Relaxed structures: As

A uniaxial stress strained pure As along [1-100]. Positive strain is tensile. The atoms and the rest of the lattice relaxed, so that the only stress is the imposed one.

As (R-3m), relaxed in vdW-DF3-opt2 (Quantum ESPRESSO):
{"group": "R-3m", "cell": {"a": 3.816, "c": 10.522}, "sites": [["As", "6c", 0, 0, 0.2282]]}

As (R-3m), -2% uniaxial strain along [1-100], relaxed in r2SCAN+D3(BJ) (our DFT code):
{"group": "C2/m", "cell": {"a": 6.377, "b": 3.778, "c": 4.145, "beta": 119.88}, "sites": [["As", "4i", 0.225, 0, 0.6776]]}

As (R-3m), -2% uniaxial strain along [1-100], relaxed in rVV10 (VASP):
{"group": "C2/m", "cell": {"a": 6.549, "b": 3.877, "c": 4.302, "beta": 119.49}, "sites": [["As", "4i", 0.2242, 0, 0.6757]]}

As (R-3m), -2% uniaxial strain along [1-100], relaxed in LDA (Quantum ESPRESSO):
{"group": "C2/m", "cell": {"a": 6.407, "b": 3.787, "c": 3.964, "beta": 121.98}, "sites": [["As", "4i", 0.2306, 0, 0.6919]]}

As (R-3m), -2% uniaxial strain along [1-100], relaxed in vdW-DF3-opt2 (Quantum ESPRESSO):
{"group": "C2/m", "cell": {"a": 6.478, "b": 3.84, "c": 4.121, "beta": 120.83}, "sites": [["As", "4i", 0.2277, 0, 0.6842]]}

As (R-3m), -1% uniaxial strain along [1-100], relaxed in r2SCAN+D3(BJ) (our DFT code) (doubtful):
{"group": "C2/m", "cell": {"a": 6.442, "b": 3.769, "c": 4.15, "beta": 120.67}, "sites": [["As", "4i", 0.2257, 0, 0.6782]]}

As (R-3m), -1% uniaxial strain along [1-100], relaxed in rVV10 (VASP):
{"group": "C2/m", "cell": {"a": 6.616, "b": 3.869, "c": 4.306, "beta": 120.33}, "sites": [["As", "4i", 0.225, 0, 0.6762]]}

As (R-3m), -1% uniaxial strain along [1-100], relaxed in LDA (Quantum ESPRESSO):
{"group": "C2/m", "cell": {"a": 6.472, "b": 3.791, "c": 3.957, "beta": 122.66}, "sites": [["As", "4i", 0.2303, 0, 0.6914]]}

As (R-3m), -1% uniaxial strain along [1-100], relaxed in vdW-DF3-opt2 (Quantum ESPRESSO):
{"group": "C2/m", "cell": {"a": 6.544, "b": 3.83, "c": 4.129, "beta": 121.48}, "sites": [["As", "4i", 0.228, 0, 0.6844]]}

As (R-3m), +1% uniaxial strain along [1-100], relaxed in r2SCAN+D3(BJ) (our DFT code):
{"group": "C2/m", "cell": {"a": 6.572, "b": 3.743, "c": 4.164, "beta": 122.23}, "sites": [["As", "4i", 0.2271, 0, 0.6794]]}

As (R-3m), +1% uniaxial strain along [1-100], relaxed in rVV10 (VASP):
{"group": "C2/m", "cell": {"a": 6.75, "b": 3.847, "c": 4.326, "beta": 121.84}, "sites": [["As", "4i", 0.2262, 0, 0.6769]]}

As (R-3m), +1% uniaxial strain along [1-100], relaxed in LDA (Quantum ESPRESSO):
{"group": "C2/m", "cell": {"a": 6.603, "b": 3.755, "c": 3.994, "beta": 123.9}, "sites": [["As", "4i", 0.2308, 0, 0.6914]]}

As (R-3m), +1% uniaxial strain along [1-100], relaxed in vdW-DF3-opt2 (Quantum ESPRESSO):
{"group": "C2/m", "cell": {"a": 6.676, "b": 3.804, "c": 4.155, "beta": 122.88}, "sites": [["As", "4i", 0.2288, 0, 0.6848]]}

As (R-3m), +1% uniaxial strain along [1-100], relaxed in HSE06+D3(BJ) (our DFT code):
{"group": "C2/m", "cell": {"a": 6.523, "b": 3.713, "c": 3.986, "beta": 123.39}, "sites": [["As", "4i", 0.2298, 0, 0.6883]]}

As (R-3m), +2% uniaxial strain along [1-100], relaxed in r2SCAN+D3(BJ) (our DFT code):
{"group": "C2/m", "cell": {"a": 6.637, "b": 3.731, "c": 4.18, "beta": 123.01}, "sites": [["As", "4i", 0.2283, 0, 0.6797]]}

As (R-3m), +2% uniaxial strain along [1-100], relaxed in rVV10 (VASP):
{"group": "C2/m", "cell": {"a": 6.817, "b": 3.837, "c": 4.339, "beta": 122.57}, "sites": [["As", "4i", 0.227, 0, 0.6771]]}

As (R-3m), +2% uniaxial strain along [1-100], relaxed in LDA (Quantum ESPRESSO):
{"group": "C2/m", "cell": {"a": 6.668, "b": 3.734, "c": 4.015, "beta": 124.56}, "sites": [["As", "4i", 0.2324, 0, 0.6917]]}

As (R-3m), +2% uniaxial strain along [1-100], relaxed in vdW-DF3-opt2 (Quantum ESPRESSO):
{"group": "C2/m", "cell": {"a": 6.743, "b": 3.794, "c": 4.164, "beta": 123.59}, "sites": [["As", "4i", 0.2295, 0, 0.685]]}

As (R-3m), +2% uniaxial strain along [1-100], other dimensions held, relaxed in r2SCAN+D3(BJ) (our DFT code):
{"group": "C2/m", "cell": {"a": 6.637, "b": 3.757, "c": 4.174, "beta": 122.01}, "sites": [["As", "4i", 0.2256, 0, 0.6778]]}

As (R-3m), +2% uniaxial strain along [1-100], other dimensions held, relaxed in rVV10 (VASP):
{"group": "C2/m", "cell": {"a": 6.817, "b": 3.858, "c": 4.337, "beta": 121.59}, "sites": [["As", "4i", 0.2247, 0, 0.6753]]}

As (R-3m), +2% uniaxial strain along [1-100], other dimensions held, relaxed in LDA (Quantum ESPRESSO):
{"group": "C2/m", "cell": {"a": 6.668, "b": 3.774, "c": 3.997, "beta": 123.78}, "sites": [["As", "4i", 0.2293, 0, 0.6898]]}

As (R-3m), +2% uniaxial strain along [1-100], other dimensions held, relaxed in vdW-DF3-opt2 (Quantum ESPRESSO):
{"group": "C2/m", "cell": {"a": 6.742, "b": 3.816, "c": 4.166, "beta": 122.65}, "sites": [["As", "4i", 0.2271, 0, 0.6829]]}
